Relaxed structures: WReS4

In WReS4, every W atom was replaced by Ti, Nb, Mo or Sn. Each began in the structure of WReS4, and the atoms and the lattice relaxed within its symmetry.

TiReS4 (P-6m2), held on the lattice of WReS4, spin-polarized, relaxed in PBE+D3(BJ) (VASP):
{"group": "P-6m2", "cell": {"a": 3.153, "c": 11.984}, "sites": [["Re", "1d", "1/3", "2/3", 0.5], ["S", "2g", 0, 0, 0.3705], ["S", "2h", "1/3", "2/3", 0.1292], ["Ti", "1a", 0, 0, 0]]}
